Relaxed structures: Ga3AlN2P2

In Ga3AlN2P2, one N atom in 8 (next to 1 Al and 3 Ga) was replaced by C, O or Se. All runs used one cell of 32 atoms, in which the atoms and the lattice relaxed.

Ga3AlN2P2 (P3m1), relaxed in r2SCAN (VASP):
{"group": "P3m1", "cell": {"a": 3.526, "c": 11.535}, "sites": [["Al", "1a", 0, 0, 0.2112], ["Ga", "1a", 0, 0, 0.7844], ["Ga", "1b", "1/3", "2/3", 0.498], ["Ga", "1b", "1/3", "2/3", 0.9998], ["N", "1a", 0, 0, 0.0476], ["N", "1b", "1/3", "2/3", 0.8318], ["P", "1a", 0, 0, 0.5806], ["P", "1b", "1/3", "2/3", 0.2966]]}

Ga3AlN2P2 (P3m1), relaxed in PBEsol (VASP):
{"group": "P3m1", "cell": {"a": 3.511, "c": 11.568}, "sites": [["Al", "1a", 0, 0, 0.2098], ["Ga", "1a", 0, 0, 0.7855], ["Ga", "1c", "2/3", "1/3", 0.4976], ["Ga", "1c", "2/3", "1/3", 0.9996], ["N", "1a", 0, 0, 0.0464], ["N", "1c", "2/3", "1/3", 0.8319], ["P", "1a", 0, 0, 0.5817], ["P", "1c", "2/3", "1/3", 0.2976]]}

C substituting for N (next to 1 Al and 3 Ga) in Ga3AlN2P2 (P3m1), 1 in 8, relaxed in r2SCAN (VASP):
{"group": "P3m1", "cell": {"a": 6.994, "c": 11.672}, "sites": [["Al", "1a", 0, 0, 0.7895], ["Al", "3d", 0.5008, 0.0016, 0.793], ["C", "1a", 0, 0, 0.9555], ["Ga", "1a", 0, 0, 0.21], ["Ga", "1b", "1/3", "2/3", 0.0005], ["Ga", "1b", "1/3", "2/3", 0.506], ["Ga", "3d", 0.3256, 0.1628, 0.0009], ["Ga", "3d", 0.334, 0.167, 0.5029], ["Ga", "3d", 0.5011, 0.0022, 0.2134], ["N", "1b", "1/3", "2/3", 0.1677], ["N", "3d", 0.3376, 0.1688, 0.1699], ["N", "3d", 0.5003, 0.0006, 0.9531], ["P", "1a", 0, 0, 0.4161], ["P", "1b", "1/3", "2/3", 0.7039], ["P", "3d", 0.0019, 0.501, 0.4174], ["P", "3d", 0.3346, 0.1673, 0.6998]]}

C substituting for N (next to 1 Al and 3 Ga) in Ga3AlN2P2 (P3m1), 1 in 8, relaxed in PBEsol (VASP):
{"group": "P3m1", "cell": {"a": 6.966, "c": 11.69}, "sites": [["Al", "1a", 0, 0, 0.7905], ["Al", "3d", 0.5011, 0.0023, 0.794], ["C", "1a", 0, 0, 0.9567], ["Ga", "1a", 0, 0, 0.2093], ["Ga", "1b", "1/3", "2/3", 0.0005], ["Ga", "1b", "1/3", "2/3", 0.5066], ["Ga", "3d", 0.3261, 0.163, 0.0012], ["Ga", "3d", 0.3341, 0.167, 0.5025], ["Ga", "3d", 0.5009, 0.0018, 0.2128], ["N", "1b", "1/3", "2/3", 0.1675], ["N", "3d", 0.3376, 0.1688, 0.1698], ["N", "3d", 0.5005, 0.001, 0.9545], ["P", "1a", 0, 0, 0.4149], ["P", "1b", "1/3", "2/3", 0.7037], ["P", "3d", 0.0025, 0.5012, 0.4164], ["P", "3d", 0.3345, 0.1673, 0.6988]]}

O substituting for N (next to 1 Al and 3 Ga) in Ga3AlN2P2 (P3m1), 1 in 8, relaxed in r2SCAN (VASP):
{"group": "P3m1", "cell": {"a": 7.119, "c": 11.498}, "sites": [["Al", "1a", 0, 0, 0.7896], ["Al", "3d", 0.0002, 0.5001, 0.7879], ["Ga", "1a", 0, 0, 0.2141], ["Ga", "1b", "1/3", "2/3", 0.0008], ["Ga", "1b", "1/3", "2/3", 0.5014], ["Ga", "3d", 0.002, 0.501, 0.2162], ["Ga", "3d", 0.3324, 0.1662, 0.5014], ["Ga", "3d", 0.3515, 0.1758, 0.0002], ["N", "1b", "1/3", "2/3", 0.1689], ["N", "3d", 0.3325, 0.1663, 0.1675], ["N", "3d", 0.5007, 0.0013, 0.9522], ["O", "1a", 0, 0, 0.9484], ["P", "1a", 0, 0, 0.4192], ["P", "1b", "1/3", "2/3", 0.7043], ["P", "3d", 0.3325, 0.1663, 0.7048], ["P", "3d", 0.5001, 0.0002, 0.4208]]}

O substituting for N (next to 1 Al and 3 Ga) in Ga3AlN2P2 (P3m1), 1 in 8, relaxed in PBEsol (VASP):
{"group": "P3m1", "cell": {"a": 7.098, "c": 11.497}, "sites": [["Al", "1a", 0, 0, 0.7907], ["Al", "3d", 0.0002, 0.5001, 0.7883], ["Ga", "1a", 0, 0, 0.2137], ["Ga", "1b", "1/3", "2/3", 0.001], ["Ga", "1b", "1/3", "2/3", 0.501], ["Ga", "3d", 0.0019, 0.5009, 0.2159], ["Ga", "3d", 0.3321, 0.1661, 0.5013], ["Ga", "3d", 0.3513, 0.1757, 0.0005], ["N", "1b", "1/3", "2/3", 0.1689], ["N", "3d", 0.3326, 0.1663, 0.1677], ["N", "3d", 0.5006, 0.0013, 0.9531], ["O", "1a", 0, 0, 0.9504], ["P", "1a", 0, 0, 0.4184], ["P", "1b", "1/3", "2/3", 0.7033], ["P", "3d", 0.3322, 0.1661, 0.7039], ["P", "3d", 0.5002, 0.0003, 0.4202]]}

Se substituting for N (next to 1 Al and 3 Ga) in Ga3AlN2P2 (P3m1), 1 in 8, relaxed in r2SCAN (VASP):
{"group": "P3m1", "cell": {"a": 7.215, "c": 11.68}, "sites": [["Al", "1a", 0, 0, 0.7405], ["Al", "3d", 0.5013, 0.0025, 0.7904], ["Ga", "1a", 0, 0, 0.2175], ["Ga", "1b", "1/3", "2/3", 0.0016], ["Ga", "1b", "1/3", "2/3", 0.5088], ["Ga", "3d", 0.0023, 0.5011, 0.2208], ["Ga", "3d", 0.3383, 0.1691, 0.4957], ["Ga", "3d", 0.3827, 0.1914, 0.0096], ["N", "1b", "1/3", "2/3", 0.1692], ["N", "3d", 0.3412, 0.1706, 0.1739], ["N", "3d", 0.508, 0.016, 0.9525], ["P", "1a", 0, 0, 0.4219], ["P", "1b", "1/3", "2/3", 0.7126], ["P", "3d", 0.0066, 0.5033, 0.4216], ["P", "3d", 0.3487, 0.1743, 0.696], ["Se", "1a", 0, 0, 0.9464]]}

Se substituting for N (next to 1 Al and 3 Ga) in Ga3AlN2P2 (P3m1), 1 in 8, relaxed in PBEsol (VASP):
{"group": "P3m1", "cell": {"a": 7.191, "c": 11.675}, "sites": [["Al", "1a", 0, 0, 0.7376], ["Al", "3d", 0.5014, 0.0028, 0.7917], ["Ga", "1a", 0, 0, 0.2169], ["Ga", "1b", "1/3", "2/3", 0.0017], ["Ga", "1b", "1/3", "2/3", 0.5101], ["Ga", "3d", 0.0029, 0.5015, 0.2204], ["Ga", "3d", 0.339, 0.1695, 0.495], ["Ga", "3d", 0.3816, 0.1908, 0.0103], ["N", "1b", "1/3", "2/3", 0.1692], ["N", "3d", 0.3405, 0.1703, 0.1743], ["N", "3d", 0.5072, 0.0145, 0.9542], ["P", "1a", 0, 0, 0.4216], ["P", "1b", "1/3", "2/3", 0.7129], ["P", "3d", 0.0079, 0.504, 0.4209], ["P", "3d", 0.3512, 0.1756, 0.6949], ["Se", "1a", 0, 0, 0.9449]]}
